Relaxed structures: CdSe

In CdSe, one Cd atom in 16 was replaced by Zn, Hg or Bi. All runs used one cell of 32 atoms, in which the atoms and the lattice relaxed.

CdSe (Fm-3m), relaxed in PBEsol (our DFT code):
{"group": "Fm-3m", "cell": {"a": 5.628}, "sites": [["Cd", "4a", 0, 0, 0], ["Se", "4b", 0, 0, 0.5]]}

CdSe (Fm-3m), relaxed in mBEEF (VASP):
{"group": "Fm-3m", "cell": {"a": 5.711}, "sites": [["Cd", "4a", 0, 0, 0], ["Se", "4b", 0, 0, 0.5]]}

Zn substituting for Cd in CdSe (Fm-3m), 1 in 16, relaxed in PBEsol (our DFT code):
{"group": "Fmm2", "cell": {"a": 11.219, "b": 15.899, "c": 15.96}, "sites": [["Cd", "4a", 0, 0, 0.2488], ["Cd", "4a", 0, 0, 0.5003], ["Cd", "4a", 0, 0, 0.7484], ["Cd", "8c", 0, 0.2483, 0.0008], ["Cd", "8c", 0, 0.2491, 0.2487], ["Cd", "16e", 0.2482, 0.1246, 0.1257], ["Cd", "16e", 0.2492, 0.125, 0.3765], ["Se", "8b", 0.25, 0.25, 0.0048], ["Se", "8b", 0.25, 0.25, 0.2555], ["Se", "8c", 0, 0.1193, 0.3781], ["Se", "8c", 0, 0.1231, 0.619], ["Se", "8c", 0, 0.1276, 0.1317], ["Se", "8c", 0, 0.1292, 0.8743], ["Se", "8d", 0.2181, 0, 0.9978], ["Se", "8d", 0.2421, 0, 0.7477], ["Zn", "4a", 0, 0, 0.9762]]}

Zn substituting for Cd in CdSe (Fm-3m), 1 in 16, relaxed in r2SCAN (our DFT code):
{"group": "Fmm2", "cell": {"a": 11.31, "b": 16.085, "c": 16.131}, "sites": [["Cd", "4a", 0, 0, 0.2483], ["Cd", "4a", 0, 0, 0.5003], ["Cd", "4a", 0, 0, 0.7475], ["Cd", "8c", 0, 0.2483, 0.0014], ["Cd", "8c", 0, 0.2492, 0.2491], ["Cd", "16e", 0.2474, 0.1244, 0.1255], ["Cd", "16e", 0.2491, 0.1251, 0.3762], ["Se", "8b", 0.25, 0.25, 0.0033], ["Se", "8b", 0.25, 0.25, 0.2541], ["Se", "8c", 0, 0.1203, 0.3796], ["Se", "8c", 0, 0.1216, 0.6203], ["Se", "8c", 0, 0.1281, 0.8737], ["Se", "8c", 0, 0.1297, 0.1322], ["Se", "8d", 0.2173, 0, 0.9992], ["Se", "8d", 0.2461, 0, 0.7494], ["Zn", "4a", 0, 0, 0.9723]]}

Zn substituting for Cd in CdSe (Fm-3m), 1 in 16, relaxed in HSE06 (our DFT code):
{"group": "Fmm2", "cell": {"a": 11.324, "b": 16.093, "c": 16.151}, "sites": [["Cd", "4a", 0, 0, 0.2487], ["Cd", "4a", 0, 0, 0.5003], ["Cd", "4a", 0, 0, 0.7467], ["Cd", "8c", 0, 0.2481, 0.0015], ["Cd", "8c", 0, 0.2495, 0.249], ["Cd", "16e", 0.2472, 0.1243, 0.1254], ["Cd", "16e", 0.2488, 0.1252, 0.3762], ["Se", "8b", 0.25, 0.25, 0.005], ["Se", "8b", 0.25, 0.25, 0.2558], ["Se", "8c", 0, 0.1188, 0.3789], ["Se", "8c", 0, 0.1225, 0.6189], ["Se", "8c", 0, 0.1293, 0.1342], ["Se", "8c", 0, 0.1299, 0.8744], ["Se", "8d", 0.2167, 0, 0.9978], ["Se", "8d", 0.2416, 0, 0.7479], ["Zn", "4a", 0, 0, 0.9707]]}

Hg substituting for Cd in CdSe (Fm-3m), 1 in 16, relaxed in PBEsol (our DFT code):
32
Lattice="5.6328 -5.6615 5.6615 5.6157 5.6529 -5.6529 5.6242 5.6525 5.6611" pbc="T T T"
Hg 5.63 5.652 -5.637
Se 8.347 2.917 -2.901
Se 2.868 2.769 -2.754
Cd 5.608 2.835 -2.82
Cd 8.418 5.659 -2.791
Se 2.614 0.019 -0.003
Cd 5.603 -0.001 0.017
Se 8.667 0.012 0.003
Cd 8.422 2.836 0.019
Se 11.165 2.975 -0.014
Se 8.399 5.639 0.026
Cd 11.221 5.657 0.017
Se 11.146 8.339 -0.018
Se 5.68 2.728 0.054
Se 5.683 -0.038 2.744
Se 2.799 2.743 2.778
Cd 5.614 2.834 2.849
Cd 11.238 2.819 2.843
Cd 14.046 5.649 2.84
Cd 8.415 5.656 2.826
Cd 5.621 -2.834 2.85
Cd 8.421 0 2.859
Se 8.423 2.89 2.934
Se 11.304 5.614 2.949
Se 11.155 0.033 2.991
Cd 8.424 -2.811 5.673
Se 8.408 -0.011 5.691
Cd 11.23 -0.002 5.673
Cd 8.426 2.806 5.671
Cd 14.045 2.809 5.677
Se 11.307 2.924 5.715
Se 11.174 0.029 8.355

Hg substituting for Cd in CdSe (Fm-3m), 1 in 16, relaxed in HSE06 (our DFT code):
32
Lattice="5.6936 -5.7331 5.7331 5.6734 5.723 -5.723 5.6835 5.7229 5.733" pbc="T T T"
Cd 5.669 2.872 -2.856
Se 2.912 2.776 -2.761
Cd 8.5 5.727 -2.816
Hg 0.02 -0.004 0.02
Se 2.601 0.016 -0.001
Cd 5.665 -0.001 0.017
Se 8.808 0.001 0.014
Cd 8.511 2.874 0.022
Se 11.257 3.038 -0.021
Se 8.476 5.717 0.027
Cd 11.336 5.725 0.017
Se 11.245 8.412 -0.026
Cd 8.502 8.57 0.018
Se 5.767 2.743 0.06
Se 2.751 -2.752 2.768
Se 5.763 -0.043 2.76
Se 2.832 2.761 2.783
Cd 5.682 -2.868 2.883
Cd 8.512 -0.002 2.902
Cd 5.676 2.868 2.884
Cd 11.359 2.855 2.881
Cd 8.495 5.727 2.861
Cd 14.194 5.717 2.875
Se 8.516 2.955 2.988
Se 11.451 5.678 3.006
Se 11.255 0.042 3.06
Cd 8.505 -2.845 5.745
Cd 11.347 -0.002 5.747
Cd 8.51 2.832 5.744
Se 8.486 -0.011 5.755
Se 11.447 2.979 5.792
Se 11.267 0.037 8.434

Bi substituting for Cd in CdSe (Fm-3m), 1 in 16, relaxed in PBEsol (our DFT code):
{"group": "Im-3m", "cell": {"a": 11.314}, "sites": [["Bi", "2a", 0, 0, 0], ["Cd", "6b", 0, 0, 0.5], ["Cd", "24h", 0, 0.2518, 0.2518], ["Se", "8c", 0.25, 0.25, 0.25], ["Se", "12d", 0, 0.25, 0.5], ["Se", "12e", 0, 0, 0.2545]]}

Bi substituting for Cd in CdSe (Fm-3m), 1 in 16, relaxed in r2SCAN (our DFT code):
{"group": "Im-3m", "cell": {"a": 11.43}, "sites": [["Bi", "2a", 0, 0, 0], ["Cd", "6b", 0, 0, 0.5], ["Cd", "24h", 0, 0.252, 0.252], ["Se", "8c", 0.25, 0.25, 0.25], ["Se", "12d", 0, 0.25, 0.5], ["Se", "12e", 0, 0, 0.2537]]}

Bi substituting for Cd in CdSe (Fm-3m), 1 in 16, relaxed in mBEEF (VASP):
{"group": "Im-3m", "cell": {"a": 11.478}, "sites": [["Bi", "2a", 0, 0, 0], ["Cd", "6b", 0, 0, 0.5], ["Cd", "24h", 0, 0.2519, 0.2519], ["Se", "8c", 0.25, 0.25, 0.25], ["Se", "12d", 0, 0.25, 0.5], ["Se", "12e", 0, 0, 0.2524]]}

Bi substituting for Cd in CdSe (Fm-3m), 1 in 16, relaxed in HSE06 (our DFT code):
{"group": "Im-3m", "cell": {"a": 11.431}, "sites": [["Bi", "2a", 0, 0, 0], ["Cd", "6b", 0, 0, 0.5], ["Cd", "24h", 0, 0.252, 0.252], ["Se", "8c", 0.25, 0.25, 0.25], ["Se", "12d", 0, 0.25, 0.5], ["Se", "12e", 0, 0, 0.2531]]}
